Crystal record: Mg3ZnHf4N8 (C2)

Mg3ZnHf4N8 was modelled from ZnHfN2 (I-42d) by replacing 75% of the Zn by Mg in an ordered pattern.

We optimised the atoms and lattice with plane-wave HSE06 in VASP, keeping the symmetry. For comparison we relaxed it with r2SCAN (VASP) and the machine-learned potential SevenNet-0+D3(BJ).

Computing times, on virtual CPUs of a shared Intel Xeon server
Method | k-points | One run
HSE06 (VASP) | 2×2×2 | 5.5 min on 6 CPUs
r2SCAN (VASP) | 5×5×4 | 3.6 min on 8 CPUs
SevenNet-0+D3(BJ) | n/a | under 1 s on 1 CPU
One run is the wall time to compute the 16-atom cell from scratch, at fixed geometry with those k-points, plus any analysis of its bands, orbitals and charges, which differs between methods. Semilocal runs correct the energies, forces and stresses of HSE06 (VASP) for a coarse k-mesh, and a single run's time leaves them out.

Optical values are for the mean permittivity over polarisations, from direct transitions, broadened by 0.1 eV or more, and lack excitons, local fields and phonons. They have a k-mesh of their own (8×8×6), which can leave them a few per cent off. For HSE06 they come from its own bands, often on a coarser mesh. The onset of absorption is not the band gap. In tests on known crystals, it was typically 23% too low in PBEsol and 8% too low in r2SCAN, but 9% too high with the hybrid HSE06. The HSE06 k-mesh is coarse, which can put its gap about 0.1 eV off.

{"space_group": "C2 (No. 5)", "abc_angstrom": [6.774, 9.642, 6.776], "angles": [90, 90.03, 90], "sites": [["N", "4c", 0.2436, 0.3743, 0.0082], ["N", "4c", 0.2558, 0.3759, 0.4955], ["N", "4c", 0.4936, 0.1247, 0.2441], ["N", "4c", 0.0063, 0.1252, 0.2562], ["Mg", "4c", 0.2506, 0.75, 0.2493], ["Mg", "2a", 0, 0.9998, 0], ["Zn", "2b", 0, 0.5002, 0.5], ["Hf", "4c", 0.2495, 0.25, 0.2522], ["Hf", "2a", 0, 0.4991, 0], ["Hf", "2b", 0, 0.0009, 0.5]]}

At 0 K, SevenNet-0+D3(BJ) finds no imaginary vibration at the zone centre.

Property | Method and value
Band gap (eV) | HSE06 gives 3.50, r2SCAN gives 2.80
Formation energy (eV/atom) | HSE06 gives −1.320, r2SCAN gives −1.464, SevenNet-0+D3(BJ) gives −1.343
Volume per atom (Å³) | HSE06 gives 13.83, r2SCAN gives 13.82, SevenNet-0+D3(BJ) gives 13.90
Onset of strong absorption (10 per μm), in eV | HSE06 gives 4.67, r2SCAN gives 3.96

In HSE06 the gap is indirect; the conduction edge is mainly Hf d and Hf p.